Relaxed structures: Li3Hg2In3Se8

In Li3Hg2In3Se8, a fraction x of the Se atoms was replaced by S. Every composition used one cell of 16 atoms with 8 of these sites, and the atoms and the lattice relaxed.

Li3Hg2In3Se8 (P-4), relaxed in HSE06 (our DFT code):
{"group": "P-4", "cell": {"a": 6.049, "c": 11.846}, "sites": [["Hg", "1b", 0, 0, 0.5], ["Hg", "1d", 0.5, 0.5, 0.5], ["In", "1c", 0.5, 0.5, 0], ["In", "2g", 0, 0.5, 0.7545], ["Li", "1a", 0, 0, 0], ["Li", "2g", 0, 0.5, 0.2427], ["Se", "4h", 0.2453, 0.7468, 0.3656], ["Se", "4h", 0.2458, 0.2483, 0.1219]]}

Li3Hg2In3Se8 (P-4), relaxed in HISS (our DFT code):
{"group": "P-4", "cell": {"a": 6.019, "c": 11.761}, "sites": [["Hg", "1b", 0, 0, 0.5], ["Hg", "1d", 0.5, 0.5, 0.5], ["In", "1c", 0.5, 0.5, 0], ["In", "2g", 0, 0.5, 0.7546], ["Li", "1a", 0, 0, 0], ["Li", "2g", 0, 0.5, 0.2434], ["Se", "4h", 0.2464, 0.7479, 0.366], ["Se", "4h", 0.2472, 0.2485, 0.122]]}

Li3Hg2In3Se8 (P-4), relaxed in vdW-DF2 (SIESTA):
{"group": "P-4", "cell": {"a": 6.22, "c": 12.25}, "sites": [["Hg", "1b", 0, 0, 0.5], ["Hg", "1d", 0.5, 0.5, 0.5], ["In", "1c", 0.5, 0.5, 0], ["In", "2g", 0, 0.5, 0.754], ["Li", "1a", 0, 0, 0], ["Li", "2g", 0, 0.5, 0.2408], ["Se", "4h", 0.2372, 0.2475, 0.1219], ["Se", "4h", 0.2393, 0.7404, 0.3644]]}

Li3Hg2In3Se6S2 (P1), relaxed in PBEsol (our DFT code):
16
Lattice="5.9578 -0.0077 -0.0089 -0.0077 5.9151 0.0171 -0.0175 0.0334 11.6328" pbc="T T T"
In 2.939 2.933 0.008
Li 0.062 0.082 0.085
S 1.502 1.474 1.42
Se 4.495 4.449 1.429
Li 0.065 2.887 2.737
In 2.947 0.033 2.85
Se 4.492 1.561 4.252
Se 1.385 4.42 4.26
Hg 2.955 3.026 5.855
Hg 5.875 5.923 5.867
Se 1.501 1.453 7.411
S 4.446 4.447 7.369
Li 3.039 5.832 8.739
In 5.896 3 8.77
Se 4.442 1.422 10.217
Se 1.438 4.55 10.225

Li3Hg2In3Se6S2 (P1), relaxed in r2SCAN (our DFT code):
16
Lattice="5.9941 -0.0038 -0.0055 -0.0038 5.9614 0.0122 -0.0108 0.0238 11.7168" pbc="T T T"
In 2.96 2.954 0.011
Li 0.061 0.076 0.079
S 1.521 1.486 1.428
Se 4.511 4.483 1.435
Li 0.064 2.913 2.762
In 2.964 0.034 2.863
Se 4.517 1.556 4.275
Se 1.412 4.462 4.28
Hg 2.983 3.05 5.892
Hg 5.915 5.965 5.91
S 4.484 4.475 7.438
Se 1.509 1.469 7.462
In 5.942 3.021 8.836
Li 3.059 5.884 8.811
Se 4.482 1.446 10.293
Se 1.46 4.553 10.299

Li3Hg2In3Se6S2 (P1), relaxed in HISS (our DFT code):
16
Lattice="5.9652 -0.0051 -0.0062 -0.0051 5.9337 0.014 -0.0122 0.0275 11.6246" pbc="T T T"
In 2.942 2.94 0.013
Li 0.062 0.079 0.078
S 1.526 1.482 1.422
Se 4.472 4.463 1.426
In 2.948 0.036 2.839
Li 0.061 2.904 2.754
Se 4.485 1.534 4.254
Se 1.422 4.449 4.26
Hg 2.975 3.026 5.849
Hg 5.897 5.93 5.86
Se 1.485 1.477 7.395
S 4.471 4.447 7.364
Li 3.042 5.859 8.729
In 5.906 3.012 8.765
Se 4.453 1.459 10.21
Se 1.449 4.522 10.217

Li3Hg2In3Se3S5 (P1), relaxed in PBEsol (our DFT code):
16
Lattice="5.8673 -0.0036 -0.0035 -0.0036 5.7954 -0.0038 -0.0068 -0.0074 11.4395" pbc="T T T"
In 2.936 2.92 0.022
Li 0.016 0.008 0.189
S 1.496 1.461 1.429
S 4.41 4.345 1.43
Li 5.778 2.795 2.706
In 2.96 0.015 2.814
S 4.422 1.453 4.193
Se 1.379 4.278 4.152
Hg 5.849 0.029 5.747
Hg 2.961 2.877 5.725
S 1.463 1.449 7.229
S 4.395 4.342 7.222
Li 2.936 0.001 8.473
In 0.002 2.905 8.608
Se 4.412 1.333 10.048
Se 1.456 4.482 10.041

Li3Hg2In3Se3S5 (P1), relaxed in r2SCAN (our DFT code):
16
Lattice="5.9001 -0.0008 -0.001 -0.0008 5.8446 -0.0019 -0.002 -0.0038 11.5243" pbc="T T T"
In 2.951 2.941 0.033
Li 0.012 0.005 0.175
S 1.51 1.469 1.438
S 4.422 4.383 1.44
Li 5.82 2.832 2.734
In 2.976 0.017 2.828
S 4.444 1.458 4.209
Se 1.4 4.328 4.182
Hg 5.888 0.04 5.796
Hg 2.99 2.908 5.762
S 1.475 1.471 7.292
S 4.428 4.381 7.288
Li 2.953 0.003 8.558
In 0.006 2.932 8.67
Se 4.439 1.372 10.126
Se 1.468 4.495 10.12

Li3Hg2In3Se3S5 (P1), relaxed in HISS (our DFT code):
16
Lattice="5.8696 -0.0017 -0.0022 -0.0017 5.8153 -0.0036 -0.0044 -0.0071 11.4388" pbc="T T T"
In 2.937 2.927 0.034
Li 0.014 0.006 0.173
S 1.518 1.464 1.429
S 4.386 4.362 1.429
Li 5.79 2.818 2.725
In 2.963 0.019 2.804
S 4.406 1.441 4.193
Se 1.408 4.317 4.159
Hg 5.85 0.03 5.744
Hg 2.965 2.887 5.725
S 1.449 1.467 7.224
S 4.415 4.344 7.219
Li 2.936 0 8.482
In 0.004 2.914 8.602
Se 4.413 1.377 10.048
Se 1.461 4.455 10.041

Li3Hg2In3Se3S5 (P1), relaxed in vdW-DF2 (SIESTA):
16
Lattice="6.0559 0.0008 0.0055 0.0008 6.0053 0.0047 0.0106 0.0092 11.8467" pbc="T T T"
In 3.027 3.015 0.045
Li 0.002 0.004 0.177
S 1.492 1.497 1.484
S 4.584 4.505 1.492
Li 5.98 2.919 2.8
In 3.04 0.003 2.923
S 4.594 1.531 4.299
Se 1.402 4.408 4.315
Hg 3.114 2.994 5.931
Hg 6.053 0.084 5.965
S 1.569 1.495 7.511
S 4.525 4.556 7.512
Li 3.037 0.011 8.82
In 0.022 3.03 8.905
Se 4.57 1.381 10.406
Se 1.513 4.672 10.415

Li3Hg2In3SeS7 (P1), relaxed in PBEsol (our DFT code):
16
Lattice="5.7812 0.0005 0.0093 0.0005 5.752 0 0.0181 0 11.3132" pbc="T T T"
In 2.916 2.866 0.027
Li 5.714 0.07 0.11
S 1.446 1.432 1.412
S 4.381 4.299 1.423
Li 0.013 2.858 2.768
In 2.898 5.73 2.79
S 4.368 1.438 4.137
S 1.418 4.279 4.127
Hg 2.876 2.853 5.637
Hg 5.778 5.724 5.655
S 1.454 1.397 7.156
S 4.316 4.305 7.153
Li 2.985 0.069 8.47
In 5.779 2.86 8.53
S 4.363 1.4 9.945
Se 1.457 4.439 9.935

Li3Hg2In3SeS7 (P1), relaxed in r2SCAN (our DFT code):
16
Lattice="5.8155 0.0003 0.0081 0.0003 5.7935 -0.0006 0.0158 -0.0013 11.4015" pbc="T T T"
In 2.935 2.883 0.03
Li 5.754 0.065 0.102
S 1.464 1.442 1.422
S 4.391 4.334 1.429
Li 0.011 2.882 2.783
In 2.914 5.774 2.805
S 1.432 4.318 4.149
S 4.389 1.443 4.158
Hg 2.894 2.877 5.677
Hg 5.814 5.767 5.699
S 1.459 1.415 7.221
S 4.347 4.334 7.219
Li 2.992 0.063 8.549
In 5.808 2.877 8.597
S 4.386 1.422 10.023
Se 1.462 4.445 10.015

Li3Hg2In3SeS7 (P1), relaxed in HISS (our DFT code):
16
Lattice="5.7863 0.0004 0.009 0.0005 5.7643 -0.0007 0.0177 -0.0014 11.3151" pbc="T T T"
In 2.921 2.867 0.031
Li 5.724 0.066 0.101
S 1.472 1.434 1.413
S 4.354 4.311 1.421
Li 0.011 2.867 2.774
In 2.899 5.744 2.785
S 4.353 1.423 4.14
S 1.439 4.306 4.131
Hg 2.885 2.865 5.639
Hg 5.788 5.741 5.653
S 1.44 1.421 7.153
S 4.34 4.303 7.152
Li 2.977 0.063 8.473
In 5.779 2.862 8.531
S 4.364 1.43 9.945
Se 1.458 4.407 9.938

Li3Hg2In3S8 (P-4), relaxed in PBEsol (our DFT code):
{"group": "P-4", "cell": {"a": 5.735, "c": 11.249}, "sites": [["Hg", "1b", 0, 0, 0.5], ["Hg", "1d", 0.5, 0.5, 0.5], ["In", "1c", 0.5, 0.5, 0], ["In", "2g", 0, 0.5, 0.7553], ["Li", "1a", 0, 0, 0], ["Li", "2g", 0, 0.5, 0.2426], ["S", "4h", 0.2438, 0.2487, 0.1217], ["S", "4h", 0.2445, 0.7457, 0.3647]]}

Li3Hg2In3S8 (P-4), relaxed in r2SCAN (our DFT code):
{"group": "P-4", "cell": {"a": 5.771, "c": 11.341}, "sites": [["Hg", "1b", 0, 0, 0.5], ["Hg", "1d", 0.5, 0.5, 0.5], ["In", "1c", 0.5, 0.5, 0], ["In", "2g", 0, 0.5, 0.7557], ["Li", "1a", 0, 0, 0], ["Li", "2g", 0, 0.5, 0.2421], ["S", "4h", 0.2456, 0.7469, 0.3638], ["S", "4h", 0.2462, 0.2487, 0.1215]]}

Li3Hg2In3S8 (P-4), relaxed in HISS (our DFT code):
{"group": "P-4", "cell": {"a": 5.743, "c": 11.251}, "sites": [["Hg", "1b", 0, 0, 0.5], ["Hg", "1d", 0.5, 0.5, 0.5], ["In", "1c", 0.5, 0.5, 0], ["In", "2g", 0, 0.5, 0.7558], ["Li", "1a", 0, 0, 0], ["Li", "2g", 0, 0.5, 0.2432], ["S", "4h", 0.2478, 0.7491, 0.3649], ["S", "4h", 0.2488, 0.2489, 0.1217]]}

Li3Hg2In3S8 (P-4), relaxed in vdW-DF2 (SIESTA):
{"group": "P-4", "cell": {"a": 5.919, "c": 11.629}, "sites": [["Hg", "1b", 0, 0, 0.5], ["Hg", "1d", 0.5, 0.5, 0.5], ["In", "1c", 0.5, 0.5, 0], ["In", "2g", 0, 0.5, 0.7547], ["Li", "1a", 0, 0, 0], ["Li", "2g", 0, 0.5, 0.2399], ["S", "4h", 0.2383, 0.2478, 0.1215], ["S", "4h", 0.2396, 0.7405, 0.3623]]}
